Relaxed structures: In2NSb

In In2NSb, every Sb atom was replaced by P, As or Bi. Each began in the structure of In2NSb, and the atoms and the lattice relaxed within its symmetry.

In2NSb (P3m1), unstable to distortion according to a learned potential, relaxed in r2SCAN (VASP):
{"group": "P3m1", "cell": {"a": 3.496, "c": 17.013}, "sites": [["In", "1a", 0, 0, 0.0174], ["In", "1a", 0, 0, 0.5218], ["In", "1b", "1/3", "2/3", 0.1902], ["In", "1b", "1/3", "2/3", 0.8451], ["N", "1a", 0, 0, 0.144], ["N", "1b", "1/3", "2/3", 0.9725], ["Sb", "1a", 0, 0, 0.7094], ["Sb", "1b", "1/3", "2/3", 0.3596]]}

In2NSb (P3m1), unstable to distortion according to a learned potential, relaxed in PBEsol (VASP):
{"group": "P3m1", "cell": {"a": 3.457, "c": 16.928}, "sites": [["In", "1a", 0, 0, 0.0181], ["In", "1a", 0, 0, 0.5209], ["In", "1b", "1/3", "2/3", 0.1921], ["In", "1b", "1/3", "2/3", 0.8446], ["N", "1a", 0, 0, 0.1451], ["N", "1b", "1/3", "2/3", 0.9725], ["Sb", "1a", 0, 0, 0.7045], ["Sb", "1b", "1/3", "2/3", 0.3622]]}

In2NP (P3m1), relaxed in r2SCAN (VASP):
{"group": "P3m1", "cell": {"a": 3.855, "c": 12.639}, "sites": [["In", "1a", 0, 0, 0.0018], ["In", "1a", 0, 0, 0.5024], ["In", "1b", "1/3", "2/3", 0.2164], ["In", "1b", "1/3", "2/3", 0.7862], ["N", "1a", 0, 0, 0.1725], ["N", "1b", "1/3", "2/3", 0.9587], ["P", "1a", 0, 0, 0.7026], ["P", "1b", "1/3", "2/3", 0.4194]]}

In2NP (P3m1), relaxed in PBEsol (VASP):
{"group": "P3m1", "cell": {"a": 3.831, "c": 12.637}, "sites": [["In", "1a", 0, 0, 0.0017], ["In", "1a", 0, 0, 0.5031], ["In", "1b", "1/3", "2/3", 0.2158], ["In", "1b", "1/3", "2/3", 0.7873], ["N", "1a", 0, 0, 0.1724], ["N", "1b", "1/3", "2/3", 0.959], ["P", "1a", 0, 0, 0.7021], ["P", "1b", "1/3", "2/3", 0.4186]]}

In2NAs (P3m1), unstable to distortion according to a learned potential, relaxed in r2SCAN (VASP):
{"group": "P3m1", "cell": {"a": 3.578, "c": 16.079}, "sites": [["As", "1a", 0, 0, 0.7373], ["As", "1b", "1/3", "2/3", 0.3606], ["In", "1a", 0, 0, 0.0157], ["In", "1a", 0, 0, 0.4923], ["In", "1b", "1/3", "2/3", 0.1952], ["In", "1b", "1/3", "2/3", 0.8378], ["N", "1a", 0, 0, 0.1496], ["N", "1b", "1/3", "2/3", 0.9714]]}

In2NAs (P3m1), unstable to distortion according to a learned potential, relaxed in PBEsol (VASP):
{"group": "P3m1", "cell": {"a": 3.531, "c": 15.846}, "sites": [["As", "1a", 0, 0, 0.7285], ["As", "1b", "1/3", "2/3", 0.3655], ["In", "1a", 0, 0, 0.015], ["In", "1a", 0, 0, 0.5004], ["In", "1b", "1/3", "2/3", 0.198], ["In", "1b", "1/3", "2/3", 0.8339], ["N", "1a", 0, 0, 0.1503], ["N", "1b", "1/3", "2/3", 0.9685]]}

In2NBi (P3m1), unstable to distortion according to a learned potential, relaxed in PBEsol (VASP) (doubtful: it relaxed to a cell whose proportions differ from the given one's by over 8%):
{"group": "P3m1", "cell": {"a": 3.472, "c": 17.477}, "sites": [["Bi", "1a", 0, 0, 0.7016], ["Bi", "1b", "1/3", "2/3", 0.359], ["In", "1a", 0, 0, 0.0199], ["In", "1a", 0, 0, 0.5194], ["In", "1b", "1/3", "2/3", 0.188], ["In", "1b", "1/3", "2/3", 0.852], ["N", "1a", 0, 0, 0.1433], ["N", "1b", "1/3", "2/3", 0.9767]]}

In2NBi (P3m1), held on the lattice of In2NSb, relaxed in r2SCAN (VASP):
{"group": "P3m1", "cell": {"a": 3.496, "c": 17.017}, "sites": [["Bi", "1a", 0, 0, 0.7039], ["Bi", "1b", "1/3", "2/3", 0.3612], ["In", "1a", 0, 0, 0.0181], ["In", "1a", 0, 0, 0.5206], ["In", "1b", "1/3", "2/3", 0.1885], ["In", "1b", "1/3", "2/3", 0.8484], ["N", "1a", 0, 0, 0.144], ["N", "1b", "1/3", "2/3", 0.9753]]}

In2NBi (P3m1), held on the lattice of In2NSb, relaxed in PBEsol (VASP):
{"group": "P3m1", "cell": {"a": 3.457, "c": 16.93}, "sites": [["Bi", "1a", 0, 0, 0.7016], ["Bi", "1b", "1/3", "2/3", 0.363], ["In", "1a", 0, 0, 0.0184], ["In", "1a", 0, 0, 0.5202], ["In", "1b", "1/3", "2/3", 0.1901], ["In", "1b", "1/3", "2/3", 0.8476], ["N", "1a", 0, 0, 0.1446], ["N", "1b", "1/3", "2/3", 0.9745]]}
